Crystal record: HfZrVS6 (R3)

This crystal was modelled from Zr2VSe6 (R-3; itself made from ZrSe2 by substitution) by replacing 50% of the Zr by Hf in an ordered pattern, then replacing Se by S.

How was it computed?
We optimised the atoms and lattice with plane-wave rev-vdW-DF2 in VASP, keeping the symmetry. For comparison we relaxed it with r2SCAN+D3(BJ) (VASP).

Computing times, on virtual CPUs of a shared Intel Xeon server
Method | k-points | One run
rev-vdW-DF2 (VASP) | 6×6×6 | not given
SCAN+rVV10 (VASP) | 6×6×6 | not given
r2SCAN+D3(BJ) (VASP) | 6×6×6 | not given
HSE06+D3(BJ) (VASP) | 3×3×3 | not given
PBEsol+DMFT (w2dynamics) | 8×8×8 | 11 min on 8 CPUs
One run is the wall time to compute the 9-atom cell from scratch, at fixed geometry with those k-points, plus any analysis of its bands, orbitals and charges, which differs between methods. DMFT's k-points and times are for primitive cells, which can have fewer atoms, and one run covers its bands and all the iterations of its loop.

The formation energy's elemental references include the S8 molecule. The density of states is a broadened average over interpolated bands, and can be 20% or more from the value at the Fermi level itself. The spins were started parallel, and another order may lie lower.

What does the calculation predict?
Formation energy (eV/atom): rev-vdW-DF2 gives −1.421, r2SCAN+D3(BJ) gives −1.547
Spin moment per atom (μB): rev-vdW-DF2 gives 0.11, r2SCAN+D3(BJ) gives 0.11
Volume per atom (Å³): rev-vdW-DF2 gives 20.38, r2SCAN+D3(BJ) gives 20.68
Density of states at E_F (states/eV per atom): rev-vdW-DF2 gives 0.52, r2SCAN+D3(BJ) gives 0.52

It has no band gap in rev-vdW-DF2, and the states at the Fermi level are mainly V d. Dynamical mean-field theory (PBEsol+DMFT in w2dynamics; U = 4.9 eV and J = 0.64 eV on V d; a static U of 3 eV on S p) describes the paramagnet at 600 K. Such results depend on U and J, and some true Mott insulators stay metals. The paramagnet is a metal whose quasiparticles are damped, so its mass enhancement is rough. It has a mass enhancement of 1.9 and unscreened d moments of up to 1.0 μB.

Where are the atoms?
The crystal is trigonal (R3). Its primitive cell in extended XYZ format, in Å:
9
Lattice="3.042 1.7563 5.721 -3.042 1.7563 5.721 0 -3.5126 5.721" pbc="T T T"
V 0 0 0.001
S -1.118 -1.736 9.991
S -2.09 0.083 7.172
S -0.944 1.836 9.991
S 0.973 -1.851 7.172
S 2.062 -0.1 9.991
S 1.117 1.769 7.172
Hf 0 0 11.447
Zr 0 0 5.714